Relaxed structures: BaCu2Se2

In BaCu2Se2, every Ba atom was replaced by K, Sr or Tl. Each began in the structure of BaCu2Se2, and the atoms and the lattice relaxed within its symmetry.

BaCu2Se2 (I4/mmm), relaxed in PBEsol (VASP):
{"group": "I4/mmm", "cell": {"a": 3.989, "c": 12.944}, "sites": [["Ba", "2a", 0, 0, 0], ["Cu", "4d", 0, 0.5, 0.25], ["Se", "4e", 0, 0, 0.3637]]}

BaCu2Se2 (I4/mmm), relaxed in LDA (GPAW):
{"group": "I4/mmm", "cell": {"a": 3.957, "c": 12.822}, "sites": [["Ba", "2a", 0, 0, 0], ["Cu", "4d", 0, 0.5, 0.25], ["Se", "4e", 0, 0, 0.3631]]}

KCu2Se2 (I4/mmm), relaxed in LDA (GPAW):
{"group": "I4/mmm", "cell": {"a": 3.835, "c": 13.387}, "sites": [["Cu", "4d", 0, 0.5, 0.25], ["K", "2a", 0, 0, 0], ["Se", "4e", 0, 0, 0.3592]]}

SrCu2Se2 (I4/mmm), relaxed in LDA (GPAW):
{"group": "I4/mmm", "cell": {"a": 3.831, "c": 12.798}, "sites": [["Cu", "4d", 0, 0.5, 0.25], ["Se", "4e", 0, 0, 0.3701], ["Sr", "2a", 0, 0, 0]]}

TlCu2Se2 (I4/mmm), relaxed in LDA (GPAW):
{"group": "I4/mmm", "cell": {"a": 3.725, "c": 13.943}, "sites": [["Cu", "4d", 0, 0.5, 0.25], ["Se", "4e", 0, 0, 0.3605], ["Tl", "2a", 0, 0, 0]]}

SrCu2Se2 (I4/mmm), held on the lattice of BaCu2Se2, relaxed in PBEsol (VASP):
{"group": "I4/mmm", "cell": {"a": 3.99, "c": 12.942}, "sites": [["Cu", "4d", 0, 0.5, 0.25], ["Se", "4e", 0, 0, 0.3673], ["Sr", "2a", 0, 0, 0]]}

SrCu2Se2 (I4/mmm), held on the lattice of BaCu2Se2, relaxed in LDA (GPAW):
{"group": "I4/mmm", "cell": {"a": 3.958, "c": 12.819}, "sites": [["Cu", "4d", 0, 0.5, 0.25], ["Se", "4e", 0, 0, 0.3671], ["Sr", "2a", 0, 0, 0]]}
